Relaxed structures: Ru2Rh

In Ru2Rh, every Rh atom was replaced by Ir or Pt. Each began in the structure of Ru2Rh, and the atoms and the lattice relaxed within its symmetry.

Ru2Rh (P63/mmc), relaxed in r2SCAN (our DFT code):
{"group": "P6_3/mmc", "cell": {"a": 2.705, "c": 12.855}, "sites": [["Rh", "2d", "1/3", "2/3", 0.75], ["Ru", "4f", "1/3", "2/3", 0.0804]]}

Ru2Rh (P63/mmc), relaxed in PBEsol (our DFT code):
{"group": "P6_3/mmc", "cell": {"a": 2.692, "c": 12.804}, "sites": [["Rh", "2d", "1/3", "2/3", 0.75], ["Ru", "4f", "1/3", "2/3", 0.0807]]}

Ru2Rh (P63/mmc), relaxed in vdW-DF-cx (VASP):
{"group": "P6_3/mmc", "cell": {"a": 2.696, "c": 12.827}, "sites": [["Rh", "2d", "1/3", "2/3", 0.75], ["Ru", "4f", "1/3", "2/3", 0.0808]]}

Ru2Rh (P63/mmc), relaxed in r2SCAN+SOC (our DFT code):
{"group": "P6_3/mmc", "cell": {"a": 2.705, "c": 12.858}, "sites": [["Rh", "2d", "1/3", "2/3", 0.75], ["Ru", "4f", "1/3", "2/3", 0.0804]]}

Ru2Rh (P63/mmc), relaxed in OFR2 (VASP):
{"group": "P6_3/mmc", "cell": {"a": 2.696, "c": 12.823}, "sites": [["Rh", "2d", "1/3", "2/3", 0.75], ["Ru", "4f", "1/3", "2/3", 0.0807]]}

Ru2Ir (P63/mmc), relaxed in r2SCAN (our DFT code):
{"group": "P6_3/mmc", "cell": {"a": 2.712, "c": 12.93}, "sites": [["Ir", "2d", "1/3", "2/3", 0.75], ["Ru", "4f", "1/3", "2/3", 0.0806]]}

Ru2Ir (P63/mmc), relaxed in PBEsol (our DFT code):
{"group": "P6_3/mmc", "cell": {"a": 2.701, "c": 12.882}, "sites": [["Ir", "2d", "1/3", "2/3", 0.75], ["Ru", "4f", "1/3", "2/3", 0.0807]]}

Ru2Ir (P63/mmc), relaxed in vdW-DF-cx (VASP):
{"group": "P6_3/mmc", "cell": {"a": 2.708, "c": 12.914}, "sites": [["Ir", "2d", "1/3", "2/3", 0.75], ["Ru", "4f", "1/3", "2/3", 0.0806]]}

Ru2Ir (P63/mmc), relaxed in OFR2 (VASP):
{"group": "P6_3/mmc", "cell": {"a": 2.706, "c": 12.905}, "sites": [["Ir", "2d", "1/3", "2/3", 0.75], ["Ru", "4f", "1/3", "2/3", 0.0806]]}

Ru2Pt (P63/mmc), relaxed in r2SCAN (our DFT code):
{"group": "P6_3/mmc", "cell": {"a": 2.729, "c": 13.158}, "sites": [["Pt", "2d", "1/3", "2/3", 0.75], ["Ru", "4f", "1/3", "2/3", 0.0767]]}

Ru2Pt (P63/mmc), relaxed in vdW-DF-cx (VASP):
{"group": "P6_3/mmc", "cell": {"a": 2.723, "c": 13.11}, "sites": [["Pt", "2d", "1/3", "2/3", 0.75], ["Ru", "4f", "1/3", "2/3", 0.0772]]}

Ru2Pt (P63/mmc), relaxed in r2SCAN+SOC (our DFT code):
{"group": "P6_3/mmc", "cell": {"a": 2.73, "c": 13.145}, "sites": [["Pt", "2d", "1/3", "2/3", 0.75], ["Ru", "4f", "1/3", "2/3", 0.0769]]}

Ru2Pt (P63/mmc), relaxed in OFR2 (VASP):
{"group": "P6_3/mmc", "cell": {"a": 2.722, "c": 13.108}, "sites": [["Pt", "2d", "1/3", "2/3", 0.75], ["Ru", "4f", "1/3", "2/3", 0.0771]]}
